Computed properties of Ag2Sn2C3 (R3m)

This crystal was built from Cd2Sn2C3 (R3m; itself made from Al4C3 by substitution) by replacing Cd by Ag.

We optimised the atoms and lattice with plane-wave PBEsol in VASP, keeping the symmetry. For comparison we relaxed it with the machine-learned potential SevenNet-l3i5.

Computing times, on virtual CPUs of a shared server
Method | k-points | One run
PBEsol (VASP) | 11×11×11 | 3.3 min on 2 CPUs
r2SCAN+rVV10 (VASP) | 11×11×11 | 12 min on 4 CPUs
SevenNet-l3i5 | n/a | under 1 s on 1 CPU
One run is the wall time to compute the 7-atom cell from scratch, at fixed geometry with those k-points, plus any analysis of its bands, orbitals and charges, which differs between methods.

A machine-learned potential finds that this structure, once disturbed, distorts and gains at least 92 meV per atom. The density of states is a broadened average over interpolated bands, and can be 20% or more from the value at the Fermi level itself. The formation energy's elemental references include diamond-cubic C.

The crystal is trigonal (R3m). Its primitive cell in JSON:
{"lattice_angstrom": [[3.5075, 0.0, 0.0], [-1.7538, -3.0376, 0.0], [0.0, 2.0251, -10.1691]], "species": ["C", "C", "C", "Ag", "Ag", "Sn", "Sn"], "fractional": [[0.7955, 0.5911, 0.3866], [0.2254, 0.4507, 0.6761], [0.9915, 0.983, 0.9745], [0.7112, 0.4224, 0.1336], [0.108, 0.2161, 0.3241], [0.2978, 0.5957, 0.8935], [0.8675, 0.735, 0.6025]]}

At 0 K, SevenNet-l3i5 finds it unstable, with imaginary vibration at the zone centre (down to 43i cm⁻¹). In PBEsol it is unstable against its elements.

Property | PBEsol | SevenNet-l3i5
Formation energy (eV/atom) | 1.169 | 1.112
Volume per atom (Å³) | 15.48 | 15.96
Density of states at E_F (states/eV per atom) | 0.25 | n/a

It has no band gap in PBEsol.